Relaxed structures: Cd2SeTe

The crystal structure of Cd2SeTe was changed from P3m1 to P-4m2 or R3m. The composition was held, and the atoms and the lattice relaxed within each structure's symmetry.

Cd2SeTe (P3m1), relaxed in PBE (VASP):
{"group": "P3m1", "cell": {"a": 4.535, "c": 14.814}, "sites": [["Cd", "1a", 0, 0, 0.5007], ["Cd", "1a", 0, 0, 0.9999], ["Cd", "1b", "1/3", "2/3", 0.2354], ["Cd", "1b", "1/3", "2/3", 0.765], ["Se", "1a", 0, 0, 0.1818], ["Se", "1b", "1/3", "2/3", 0.9464], ["Te", "1a", 0, 0, 0.6935], ["Te", "1b", "1/3", "2/3", 0.4291]]}
